Relaxed structures: Hf2CoNi3Si4

Films of Hf2CoNi3Si4 with (010) faces were cut to different thicknesses. Each has the bulk's composition, and bare surfaces. Indices refer to the conventional cell of the ordered crystal (Cm). On the tetragonal axes of the simpler crystal in which Co and Ni aren't told apart, (010) is of the type {100}. The in-plane lattice was held at the bulk's, and all atoms relaxed.

The (010) surface of Hf2CoNi3Si4 (Cm), 3.7 Å film, relaxed in PBEsol (doubtful: the cells may differ in a second way, such as a distortion that only some of them made, so their differences needn't come from the stated change):
20
Lattice="10.2852 0 0 -2.668 6.9175 0 0 0 14.8529" pbc="T T F"
Si 7.101 4.722 5.924
Si 8.541 1.323 6.059
Ni 6.687 2.556 6.325
Ni 5.374 6.083 6.291
Si -0.645 5.739 6.366
Si 0.587 2.19 6.487
Ni 0.95 4.324 6.878
Co 2.299 0.909 6.95
Hf 4.902 0.02 7.191
Hf 3.624 3.263 7.178
Hf 8.71 3.479 7.661
Hf 7.432 6.721 7.675
Co 6.108 4.368 7.903
Ni 7.427 0.865 7.975
Si 4.396 5.648 8.366
Si 5.831 2.28 8.486
Ni 0.21 6.014 8.528
Ni 1.565 2.624 8.562
Si 2.065 4.782 8.793
Si 3.293 1.263 8.929

The (010) surface of Hf2CoNi3Si4 (Cm), 5.6 Å film, relaxed in PBEsol (doubtful: the cell's symmetry or starting geometry may have kept it from a lower structure):
30
Lattice="10.2852 0 0 -2.668 6.9175 0 0 0 16.7057" pbc="T T F"
Si 8.5 1.297 6.272
Si 0.447 2.12 6.275
Si 7.198 4.767 6.339
Si -0.877 5.664 6.269
Co 2.231 0.873 6.565
Ni 6.753 2.614 6.578
Ni 0.822 4.283 6.601
Ni 5.429 6.067 6.584
Hf 5.134 0.016 6.777
Hf 3.773 3.426 6.778
Hf 0.076 0.014 8.353
Ni 7.519 0.909 8.353
Si 3.349 1.292 8.353
Si 5.585 2.177 8.353
Ni 1.424 2.538 8.353
Hf 8.916 3.452 8.353
Co 6.178 4.383 8.353
Si 2.036 4.764 8.353
Si 4.249 5.6 8.353
Ni 0.107 6.004 8.353
Hf 5.134 0.016 9.928
Hf 3.773 3.426 9.928
Co 2.231 0.873 10.141
Ni 6.753 2.614 10.128
Ni 0.822 4.283 10.104
Ni 5.429 6.067 10.122
Si 8.5 1.297 10.434
Si 0.447 2.12 10.431
Si 7.198 4.767 10.366
Si -0.877 5.664 10.436

The (010) surface of Hf2CoNi3Si4 (Cm), 7.4 Å film, relaxed in PBEsol (doubtful: the cells may differ in a second way, such as a distortion that only some of them made, so their differences needn't come from the stated change):
40
Lattice="10.2852 0 0 -2.668 6.9175 0 0 0 18.5586" pbc="T T F"
Si 8.646 1.363 6.251
Si 0.605 2.188 6.336
Si 7.29 4.796 6.297
Si -0.761 5.702 6.335
Ni 6.874 2.642 6.511
Ni 5.568 6.14 6.509
Co 2.323 0.896 6.739
Ni 0.916 4.331 6.728
Hf 3.464 3.273 6.763
Hf 2.103 6.828 6.756
Co 5.999 4.303 8.146
Ni 7.362 0.855 8.176
Si 5.493 2.121 8.21
Hf -1.276 3.471 8.233
Si 4.161 5.58 8.169
Hf 0.105 0.051 8.264
Ni 1.484 2.557 8.497
Ni 0.144 6.022 8.486
Si 3.349 1.29 8.626
Si 2.039 4.766 8.561
Si 7.157 4.749 9.932
Si 8.515 1.308 9.998
Ni 6.62 2.563 10.072
Ni 5.292 6.015 10.061
Hf 5.201 0.012 10.326
Hf 3.913 3.51 10.294
Si -0.984 5.579 10.349
Co 2.19 0.844 10.413
Si 0.353 2.121 10.39
Ni 0.886 4.314 10.382
Ni 7.393 0.872 11.831
Hf 8.58 3.369 11.802
Co 6.132 4.355 11.82
Hf 7.272 6.731 11.795
Ni 1.759 2.682 12.05
Ni 0.398 6.101 12.047
Si 5.715 2.243 12.224
Si 4.414 5.647 12.223
Si 3.482 1.338 12.261
Si 2.169 4.822 12.307
